Tetragonal TaRh8 from first principles

The starting structure is a calculated one from the Open Quantum Materials Database.

How was it computed?
We optimised the atoms and lattice with plane-wave r2SCAN in VASP, keeping the symmetry. We then ran N12 (VASP) and all-electron WC (FLEUR) on the result. For comparison we relaxed it with the machine-learned potential PET-OMat-S.

Computing times, on virtual CPUs of a shared Intel Xeon server
Method | k-points | One run
r2SCAN (VASP) | 9×9×9 | not given
r2SCAN (GPAW) | 9×9×9 | 4 min on 8 CPUs
N12 (VASP) | 9×9×9 | not given
WC (FLEUR) | 9×9×9 | not given
PET-OMat-S | n/a | under 1 s on 1 CPU
One run is the wall time to compute the 9-atom cell from scratch, at fixed geometry with those k-points, plus any analysis of its bands, orbitals and charges, which differs between methods.

N12 is a nonseparable gradient functional of the Minnesota family, fitted to molecules and solids. The density of states is a broadened average over interpolated bands, and can be 20% or more from the value at the Fermi level itself.

Where are the atoms?
{"space_group": "I4/mmm (No. 139)", "abc_angstrom": [8.151, 8.151, 3.834], "angles": [90, 90, 90], "sites": [["Rh", "8h", 0.3352, 0.3352, 0], ["Rh", "8i", 0, 0.3331, 0], ["Ta", "2a", 0, 0, 0]]}

What is known of its stability?
At 0 K, PET-OMat-S finds no imaginary vibration in a supercell of 72 atoms.

What does the calculation predict?
Property | Method and value
Formation energy (eV/atom) | r2SCAN gives −0.261, PET-OMat-S gives −0.242
Volume per atom (Å³) | r2SCAN gives 14.15, PET-OMat-S gives 14.43
Bulk modulus (GPa) | PET-OMat-S gives 241
Density of states at E_F (states/eV per atom) | r2SCAN gives 1.06, N12 gives 1.19, WC gives 1.15

It has no band gap in r2SCAN, and the states at the Fermi level are mainly Rh d.